Relaxed structures: In3Ga2Sb5

In In3Ga2Sb5, a fraction x of the Ga atoms was replaced by Al. Every composition used one cell of 10 atoms with 2 of these sites, and the atoms and the lattice relaxed.

In3Ga2Sb5 (Cm), relaxed in r2SCAN (our DFT code):
{"group": "Cm", "cell": {"a": 14.979, "b": 4.515, "c": 11.055, "beta": 119.48}, "sites": [["Ga", "2a", 0.3022, 0.5, 0.2075], ["Ga", "2a", 0.3971, 0, 0.5917], ["In", "2a", 0.0002, 0, 0.9941], ["In", "2a", 0.1, 0.5, 0.4002], ["In", "2a", 0.1994, 0, 0.8057], ["Sb", "2a", 0.1078, 0.5, 0.1497], ["Sb", "2a", 0.208, 0, 0.5556], ["Sb", "2a", 0.3021, 0.5, 0.9668], ["Sb", "2a", 0.394, 0, 0.3481], ["Sb", "2a", 0.4892, 0.5, 0.7306]]}

In3Ga2Sb5 (Cm), relaxed in PBEsol (our DFT code):
{"group": "Cm", "cell": {"a": 14.907, "b": 4.495, "c": 11.001, "beta": 119.51}, "sites": [["Ga", "2a", 0.3024, 0.5, 0.2077], ["Ga", "2a", 0.3973, 0, 0.5919], ["In", "2a", 0.0001, 0, 0.9939], ["In", "2a", 0.0998, 0.5, 0.4001], ["In", "2a", 0.1993, 0, 0.8056], ["Sb", "2a", 0.1077, 0.5, 0.1497], ["Sb", "2a", 0.2079, 0, 0.5556], ["Sb", "2a", 0.3021, 0.5, 0.9667], ["Sb", "2a", 0.394, 0, 0.3481], ["Sb", "2a", 0.4893, 0.5, 0.7307]]}

In3Ga2Sb5 (Cm), relaxed in BEEF-vdW (VASP):
{"group": "Cm", "cell": {"a": 15.287, "b": 4.609, "c": 11.281, "beta": 119.53}, "sites": [["Ga", "2a", 0.302, 0.5, 0.2067], ["Ga", "2a", 0.3973, 0, 0.5919], ["In", "2a", 0.0004, 0, 0.9945], ["In", "2a", 0.1, 0.5, 0.4005], ["In", "2a", 0.1993, 0, 0.8055], ["Sb", "2a", 0.1077, 0.5, 0.1499], ["Sb", "2a", 0.208, 0, 0.5556], ["Sb", "2a", 0.302, 0.5, 0.9662], ["Sb", "2a", 0.3939, 0, 0.348], ["Sb", "2a", 0.4894, 0.5, 0.7312]]}

In3Ga2Sb5 (Cm), relaxed in HSE06 (our DFT code):
{"group": "Cm", "cell": {"a": 14.976, "b": 4.508, "c": 11.056, "beta": 119.43}, "sites": [["Ga", "2a", 0.302, 0.5, 0.207], ["Ga", "2a", 0.3973, 0, 0.5922], ["In", "2a", 0.0002, 0, 0.9944], ["In", "2a", 0.1, 0.5, 0.4001], ["In", "2a", 0.1994, 0, 0.8052], ["Sb", "2a", 0.1075, 0.5, 0.1498], ["Sb", "2a", 0.2077, 0, 0.5553], ["Sb", "2a", 0.3019, 0.5, 0.966], ["Sb", "2a", 0.3943, 0, 0.3482], ["Sb", "2a", 0.4898, 0.5, 0.7317]]}

In3AlGaSb5 (Cm), relaxed in r2SCAN (our DFT code):
{"group": "Cm", "cell": {"a": 14.989, "b": 4.521, "c": 11.064, "beta": 119.47}, "sites": [["Al", "2a", 0.3974, 0, 0.5926], ["Ga", "2a", 0.3023, 0.5, 0.2066], ["In", "2a", 0.0006, 0, 0.995], ["In", "2a", 0.0995, 0.5, 0.3998], ["In", "2a", 0.1994, 0, 0.8057], ["Sb", "2a", 0.1081, 0.5, 0.1499], ["Sb", "2a", 0.2073, 0, 0.5553], ["Sb", "2a", 0.3021, 0.5, 0.9662], ["Sb", "2a", 0.3937, 0, 0.3473], ["Sb", "2a", 0.4896, 0.5, 0.7316]]}

In3AlGaSb5 (Cm), relaxed in PBEsol (our DFT code):
{"group": "Cm", "cell": {"a": 14.915, "b": 4.503, "c": 11.01, "beta": 119.5}, "sites": [["Al", "2a", 0.1025, 0.5, 0.4073], ["Ga", "2a", 0.1976, 0, 0.7933], ["In", "2a", 0.3006, 0.5, 0.1943], ["In", "2a", 0.4005, 0, 0.6002], ["In", "2a", 0.4994, 0.5, 0.005], ["Sb", "2a", 0.0103, 0, 0.2681], ["Sb", "2a", 0.1063, 0.5, 0.653], ["Sb", "2a", 0.198, 0, 0.0341], ["Sb", "2a", 0.293, 0.5, 0.4448], ["Sb", "2a", 0.392, 0, 0.85]]}

In3AlGaSb5 (Cm), relaxed in BEEF-vdW (VASP):
{"group": "Cm", "cell": {"a": 15.27, "b": 4.605, "c": 11.27, "beta": 119.49}, "sites": [["Al", "2a", 0.3975, 0, 0.5925], ["Ga", "2a", 0.3022, 0.5, 0.2068], ["In", "2a", 0.0004, 0, 0.9943], ["In", "2a", 0.1, 0.5, 0.4005], ["In", "2a", 0.1991, 0, 0.8053], ["Sb", "2a", 0.1078, 0.5, 0.1498], ["Sb", "2a", 0.2083, 0, 0.5557], ["Sb", "2a", 0.3019, 0.5, 0.966], ["Sb", "2a", 0.3941, 0, 0.3487], ["Sb", "2a", 0.4889, 0.5, 0.7303]]}

In3AlGaSb5 (Cm), relaxed in HSE06 (our DFT code):
{"group": "Cm", "cell": {"a": 14.978, "b": 4.513, "c": 11.058, "beta": 119.43}, "sites": [["Al", "2a", 0.3975, 0, 0.5929], ["Ga", "2a", 0.3022, 0.5, 0.2065], ["In", "2a", 0.0005, 0, 0.995], ["In", "2a", 0.0997, 0.5, 0.3999], ["In", "2a", 0.1993, 0, 0.8052], ["Sb", "2a", 0.1077, 0.5, 0.1499], ["Sb", "2a", 0.2073, 0, 0.5551], ["Sb", "2a", 0.3019, 0.5, 0.9655], ["Sb", "2a", 0.3941, 0, 0.3478], ["Sb", "2a", 0.4898, 0.5, 0.7321]]}

In3Al2Sb5 (Cm), relaxed in r2SCAN (our DFT code):
{"group": "Cm", "cell": {"a": 14.998, "b": 4.526, "c": 11.078, "beta": 119.49}, "sites": [["Al", "2a", 0.1021, 0.5, 0.4068], ["Al", "2a", 0.1976, 0, 0.7933], ["In", "2a", 0.3007, 0.5, 0.1952], ["In", "2a", 0.4003, 0, 0.5999], ["In", "2a", 0.4998, 0.5, 0.0052], ["Sb", "2a", 0.0102, 0, 0.2678], ["Sb", "2a", 0.1059, 0.5, 0.6518], ["Sb", "2a", 0.1983, 0, 0.0348], ["Sb", "2a", 0.2925, 0.5, 0.445], ["Sb", "2a", 0.3926, 0, 0.8502]]}

In3Al2Sb5 (Cm), relaxed in PBEsol (our DFT code):
{"group": "Cm", "cell": {"a": 14.923, "b": 4.509, "c": 11.023, "beta": 119.52}, "sites": [["Al", "2a", 0.3025, 0.5, 0.2069], ["Al", "2a", 0.3981, 0, 0.5934], ["In", "2a", 0.0001, 0, 0.9948], ["In", "2a", 0.0998, 0.5, 0.4001], ["In", "2a", 0.1993, 0, 0.8048], ["Sb", "2a", 0.1072, 0.5, 0.1497], ["Sb", "2a", 0.2072, 0, 0.5549], ["Sb", "2a", 0.3016, 0.5, 0.9648], ["Sb", "2a", 0.3942, 0, 0.3481], ["Sb", "2a", 0.4899, 0.5, 0.7325]]}

In3Al2Sb5 (Cm), relaxed in HSE06 (our DFT code):
{"group": "Cm", "cell": {"a": 14.98, "b": 4.517, "c": 11.066, "beta": 119.45}, "sites": [["Al", "2a", 0.1021, 0.5, 0.4067], ["Al", "2a", 0.1977, 0, 0.7934], ["In", "2a", 0.3007, 0.5, 0.1953], ["In", "2a", 0.4002, 0, 0.5999], ["In", "2a", 0.4998, 0.5, 0.0051], ["Sb", "2a", 0.01, 0, 0.2675], ["Sb", "2a", 0.1058, 0.5, 0.6518], ["Sb", "2a", 0.1983, 0, 0.035], ["Sb", "2a", 0.2926, 0.5, 0.445], ["Sb", "2a", 0.3927, 0, 0.8502]]}
